Trigonal HfTi2Te6 from first principles

The starting structure is a calculated one from the Alexandria database (agm005755653).

How was it computed?
Our DFT code relaxed the cell in r2SCAN+D3(BJ), with our DFT code's soft PAW datasets, plane waves to 500 eV, Gaussian smearing of 0.1 eV. That geometry also served for the hybrid HSE06+D3(BJ) (our DFT code) and the hybrid HISS (our DFT code). A copy was also relaxed with rVV10 (our DFT code).

Computing times, on virtual CPUs of a shared AMD EPYC server
Method | k-points | One run
r2SCAN+D3(BJ) (our DFT code) | 6×6×5 | 85 s on 1 CPU
r2SCAN+D3(BJ) (GPAW) | 6×6×5 | not given
rVV10 (our DFT code) | 6×6×5 | 44 s on 1 CPU
r2SCAN+SOC (our DFT code) | 6×6×5 | 2.2 min on 2 CPUs
SCAN+rVV10 (VASP) | 6×6×5 | not given
HSE06+D3(BJ) (our DFT code) | 6×6×5 | 73 s on 8 CPUs
HISS (our DFT code) | 6×6×5 | 62 s on 8 CPUs
PBEsol+DMFT (w2dynamics) | 6×6×6 | not given
One run is the wall time to compute the 9-atom cell from scratch, at fixed geometry with those k-points, plus any analysis of its bands, orbitals and charges, which differs between methods. DMFT's k-points and times are for primitive cells, which can have fewer atoms, and one run covers its bands and all the iterations of its loop.

HSE06+D3(BJ) tends to make a metal's bands too wide and its moments too large, so a GGA is often nearer to measurement. HISS tends to make a metal's bands too wide and its moments too large, so a GGA is often nearer to measurement. HISS is a doubly range-separated hybrid on PBE, with exact exchange only at middle range. The density of states is a broadened average over interpolated bands, and can be 20% or more from the value at the Fermi level itself.

Where are the atoms?
The crystal is trigonal, P-31m (No. 162), with a = 6.669 Å, c = 6.608 Å. Its sites are Ti 2c (1/3, 2/3, 0); Te 6k (0, 0.3419, 0.258); Hf 1a (0, 0, 0).

What does the calculation predict?
Property | Method and value
Formation energy (eV/atom) | r2SCAN+D3(BJ) gives −0.870, rVV10 gives −0.676
Volume per atom (Å³) | r2SCAN+D3(BJ) gives 28.28, rVV10 gives 29.16
Bulk modulus (GPa) | rVV10 gives 33
Density of states at E_F (states/eV per atom) | r2SCAN+D3(BJ) gives 0.40, HSE06+D3(BJ) gives 0.26, rVV10 gives 0.50, HISS gives 0.18
Shear modulus (GPa) | rVV10 gives 19
Highest phonon at Γ (cm⁻¹) | rVV10 gives 230

It has no band gap in r2SCAN+D3(BJ), and the states at the Fermi level are mainly Ti d. It has none in HSE06+D3(BJ) or HISS either. Dynamical mean-field theory (PBEsol+DMFT in w2dynamics; U = 3.7 eV and J = 0.57 eV on Ti d; a static U of 2 eV on Te p) describes the paramagnet at 600 K. Such results depend on U and J, and some true Mott insulators stay metals. The paramagnet is a Fermi liquid. It has a mass enhancement of 1.1 and no large unscreened d moment.

What is known of its stability?
At 0 K, rVV10 finds no imaginary vibration at the zone centre.